Relaxed structures: PuCo2Si2

In PuCo2Si2, one Co atom in 12 was replaced by Ni, Pd or Pt. All runs used one cell of 30 atoms, in which the atoms and the lattice relaxed.

PuCo2Si2 (Fmmm), spin-polarized, relaxed in PBEsol:
{"group": "Fmmm", "cell": {"a": 5.388, "b": 5.398, "c": 9.744}, "sites": [["Co", "8f", 0.25, 0.25, 0.25], ["Pu", "4a", 0, 0, 0], ["Si", "8i", 0, 0, 0.3731]]}

Ni substituting for Co in PuCo2Si2 (Fmmm), 1 in 12, spin-polarized, relaxed in PBEsol:
30
Lattice="-7.6219 0.007 0 -1.9002 -5.714 4.8831 1.9002 5.714 4.8831" pbc="T T T"
Pu -7.619 0.007 -0.001
Co -7.621 -1.897 2.44
Co -3.808 -1.899 2.442
Co -5.72 0.011 2.442
Co -1.902 0.007 2.441
Co -3.813 1.909 2.444
Ni -0.002 1.905 2.441
Si -7.619 -3.803 3.644
Si -3.807 -3.808 3.644
Si -3.81 0.006 3.647
Si -3.815 3.812 3.647
Si -7.623 -0.012 3.662
Si -0.003 3.829 3.662
Pu -5.711 -1.897 4.879
Pu -1.906 -1.903 4.883
Pu -5.715 1.91 4.887
Pu -1.911 1.907 4.887
Si -7.597 -3.802 6.103
Si -3.828 -3.809 6.103
Si -3.811 0.003 6.123
Si 0 -0.001 6.121
Si -3.815 3.815 6.123
Si -0.003 3.812 6.121
Co -7.624 -1.904 7.324
Co -3.806 -1.907 7.325
Co -5.717 0.002 7.325
Co -1.904 0.001 7.323
Co -3.813 1.909 7.325
Co -0.002 1.905 7.324
Pu -3.815 0 9.762

Pd substituting for Co in PuCo2Si2 (Fmmm), 1 in 12, spin-polarized, relaxed in PBEsol:
30
Lattice="-7.6531 0.0077 0 -1.9075 -5.7379 4.9042 1.9075 5.7379 4.9042" pbc="T T T"
Co -7.65 -1.915 2.438
Co -3.826 -1.903 2.452
Co -5.737 0.01 2.454
Co -1.916 0.004 2.458
Co -3.828 1.917 2.479
Pd -0.002 1.913 2.455
Si -7.645 -3.819 3.644
Si -3.827 -3.822 3.644
Si -7.653 -0.084 3.713
Si -3.827 0.005 3.663
Si -3.83 3.829 3.663
Si -0.004 3.918 3.713
Pu -5.725 -1.898 4.889
Pu -1.925 -1.912 4.888
Pu -5.729 1.918 4.935
Pu -1.928 1.916 4.935
Si -7.554 -3.813 6.093
Si -3.918 -3.829 6.093
Si -7.65 -0.002 6.158
Si -3.829 -0.006 6.154
Si -3.827 3.84 6.154
Si -0.007 3.836 6.158
Co -1.915 0.012 7.342
Co -3.828 1.917 7.344
Co -7.648 -1.908 7.362
Co -3.828 -1.913 7.358
Co -5.738 -0.001 7.357
Co -0.002 1.913 7.351
Pu -7.639 0.008 9.792
Pu -3.84 -0.005 9.794

Pt substituting for Co in PuCo2Si2 (Fmmm), 1 in 12, spin-polarized, relaxed in PBEsol:
30
Lattice="-7.653 0.0078 0 -1.9074 -5.7382 4.9082 1.9074 5.7382 4.9081" pbc="T T T"
Co -7.649 -1.918 2.439
Co -3.827 -1.9 2.455
Co -5.737 0.01 2.457
Co -1.916 0.005 2.46
Co -3.828 1.917 2.481
Pt -0.002 1.914 2.457
Si -7.645 -3.821 3.646
Si -3.827 -3.821 3.646
Si -7.653 -0.089 3.718
Si -3.827 0.007 3.667
Si -3.83 3.827 3.667
Si -0.004 3.923 3.719
Pu -5.724 -1.897 4.893
Pu -1.926 -1.912 4.889
Pu -5.729 1.918 4.942
Pu -1.928 1.916 4.942
Si -7.55 -3.814 6.094
Si -3.922 -3.828 6.094
Si -7.651 -0.003 6.164
Si -3.829 -0.007 6.158
Si -3.828 3.841 6.158
Si -0.006 3.837 6.164
Co -1.915 0.014 7.348
Co -7.648 -1.908 7.368
Co -3.827 -1.914 7.365
Co -5.738 -0.004 7.363
Co -3.828 1.917 7.35
Co -0.002 1.913 7.356
Pu -7.638 0.008 9.798
Pu -3.84 -0.007 9.801
